Relaxed structures: Sr5Bi2O2

In Sr5Bi2O2, one Sr atom in 20 (14-fold site) was replaced by Na or Ca. All runs used one cell of 36 atoms, in which the atoms and the lattice relaxed.

Sr5Bi2O2 (P4/mmm), relaxed in r2SCAN+rVV10 (our DFT code):
{"group": "P4/mmm", "cell": {"a": 5.063, "c": 10.015}, "sites": [["Bi", "1c", 0.5, 0.5, 0], ["Bi", "1d", 0.5, 0.5, 0.5], ["O", "2g", 0, 0, 0.2404], ["Sr", "1a", 0, 0, 0], ["Sr", "4i", 0, 0.5, 0.2794]]}

Sr5Bi2O2 (P4/mmm), relaxed in PBEsol+D3 (SIESTA):
{"group": "P4/mmm", "cell": {"a": 5.011, "c": 9.903}, "sites": [["Bi", "1c", 0.5, 0.5, 0], ["Bi", "1d", 0.5, 0.5, 0.5], ["O", "2g", 0, 0, 0.242], ["Sr", "1a", 0, 0, 0], ["Sr", "4i", 0, 0.5, 0.2798]]}

Na substituting for Sr (14-fold site) in Sr5Bi2O2 (P4/mmm), 1 in 20, relaxed in r2SCAN (our DFT code):
{"group": "I4/mmm", "cell": {"a": 10.167, "c": 19.955}, "sites": [["Bi", "8f", 0.25, 0.25, 0.25], ["Bi", "8h", 0.2481, 0.2481, 0.5], ["Na", "2a", 0, 0, 0], ["O", "4e", 0, 0, 0.1185], ["O", "4e", 0, 0, 0.3791], ["O", "8g", 0, 0.5, 0.1196], ["Sr", "2b", 0, 0, 0.5], ["Sr", "4c", 0, 0.5, 0], ["Sr", "16n", 0, 0.245, 0.135], ["Sr", "16n", 0, 0.2512, 0.3596]]}

Na substituting for Sr (14-fold site) in Sr5Bi2O2 (P4/mmm), 1 in 20, relaxed in PBEsol (our DFT code):
{"group": "I4/mmm", "cell": {"a": 10.067, "c": 19.762}, "sites": [["Bi", "8f", 0.25, 0.25, 0.25], ["Bi", "8h", 0.248, 0.248, 0.5], ["Na", "2a", 0, 0, 0], ["O", "4e", 0, 0, 0.1192], ["O", "4e", 0, 0, 0.3789], ["O", "8g", 0, 0.5, 0.1199], ["Sr", "2b", 0, 0, 0.5], ["Sr", "4c", 0, 0.5, 0], ["Sr", "16n", 0, 0.2452, 0.1351], ["Sr", "16n", 0, 0.2512, 0.3598]]}

Na substituting for Sr (14-fold site) in Sr5Bi2O2 (P4/mmm), 1 in 20, relaxed in r2SCAN+rVV10 (our DFT code):
{"group": "I4/mmm", "cell": {"a": 10.116, "c": 19.85}, "sites": [["Bi", "8f", 0.25, 0.25, 0.25], ["Bi", "8h", 0.2481, 0.2481, 0.5], ["Na", "2a", 0, 0, 0], ["O", "4e", 0, 0, 0.1184], ["O", "4e", 0, 0, 0.3789], ["O", "8g", 0, 0.5, 0.1199], ["Sr", "2b", 0, 0, 0.5], ["Sr", "4c", 0, 0.5, 0], ["Sr", "16n", 0, 0.2451, 0.135], ["Sr", "16n", 0, 0.2511, 0.3596]]}

Na substituting for Sr (14-fold site) in Sr5Bi2O2 (P4/mmm), 1 in 20, relaxed in PBEsol+D3 (SIESTA):
{"group": "I4/mmm", "cell": {"a": 10.013, "c": 19.625}, "sites": [["Bi", "8f", 0.25, 0.25, 0.25], ["Bi", "8h", 0.2481, 0.2481, 0.5], ["Na", "2a", 0, 0, 0], ["O", "4e", 0, 0, 0.1193], ["O", "4e", 0, 0, 0.378], ["O", "8g", 0, 0.5, 0.1208], ["Sr", "2b", 0, 0, 0.5], ["Sr", "4c", 0, 0.5, 0], ["Sr", "16n", 0, 0.2457, 0.1355], ["Sr", "16n", 0, 0.251, 0.3593]]}

Ca substituting for Sr (14-fold site) in Sr5Bi2O2 (P4/mmm), 1 in 20, relaxed in r2SCAN (our DFT code):
{"group": "I4/mmm", "cell": {"a": 10.166, "c": 20.025}, "sites": [["Bi", "8f", 0.25, 0.25, 0.25], ["Bi", "8h", 0.2486, 0.2486, 0], ["Ca", "2a", 0, 0, 0], ["O", "4e", 0, 0, 0.1133], ["O", "4e", 0, 0, 0.3797], ["O", "8g", 0, 0.5, 0.1199], ["Sr", "2b", 0, 0, 0.5], ["Sr", "4c", 0, 0.5, 0], ["Sr", "16n", 0, 0.2495, 0.1372], ["Sr", "16n", 0, 0.2503, 0.3596]]}

Ca substituting for Sr (14-fold site) in Sr5Bi2O2 (P4/mmm), 1 in 20, relaxed in PBEsol (our DFT code):
{"group": "I4/mmm", "cell": {"a": 10.067, "c": 19.83}, "sites": [["Bi", "8f", 0.25, 0.25, 0.25], ["Bi", "8h", 0.2486, 0.2486, 0], ["Ca", "2a", 0, 0, 0], ["O", "4e", 0, 0, 0.1136], ["O", "4e", 0, 0, 0.3795], ["O", "8g", 0, 0.5, 0.1202], ["Sr", "2b", 0, 0, 0.5], ["Sr", "4c", 0, 0.5, 0], ["Sr", "16n", 0, 0.2495, 0.1372], ["Sr", "16n", 0, 0.2502, 0.3598]]}

Ca substituting for Sr (14-fold site) in Sr5Bi2O2 (P4/mmm), 1 in 20, relaxed in r2SCAN+rVV10 (our DFT code):
{"group": "I4/mmm", "cell": {"a": 10.115, "c": 19.922}, "sites": [["Bi", "8f", 0.25, 0.25, 0.25], ["Bi", "8h", 0.2486, 0.2486, 0], ["Ca", "2a", 0, 0, 0], ["O", "4e", 0, 0, 0.1136], ["O", "4e", 0, 0, 0.3795], ["O", "8g", 0, 0.5, 0.1202], ["Sr", "2b", 0, 0, 0.5], ["Sr", "4c", 0, 0.5, 0], ["Sr", "16n", 0, 0.2495, 0.1374], ["Sr", "16n", 0, 0.2503, 0.3597]]}

Ca substituting for Sr (14-fold site) in Sr5Bi2O2 (P4/mmm), 1 in 20, relaxed in PBEsol+D3 (SIESTA):
{"group": "I4/mmm", "cell": {"a": 10.012, "c": 19.698}, "sites": [["Bi", "8f", 0.25, 0.25, 0.25], ["Bi", "8h", 0.2485, 0.2485, 0], ["Ca", "2a", 0, 0, 0], ["O", "4e", 0, 0, 0.1141], ["O", "4e", 0, 0, 0.3786], ["O", "8g", 0, 0.5, 0.1211], ["Sr", "2b", 0, 0, 0.5], ["Sr", "4c", 0, 0.5, 0], ["Sr", "16n", 0, 0.2494, 0.1375], ["Sr", "16n", 0, 0.2503, 0.3594]]}
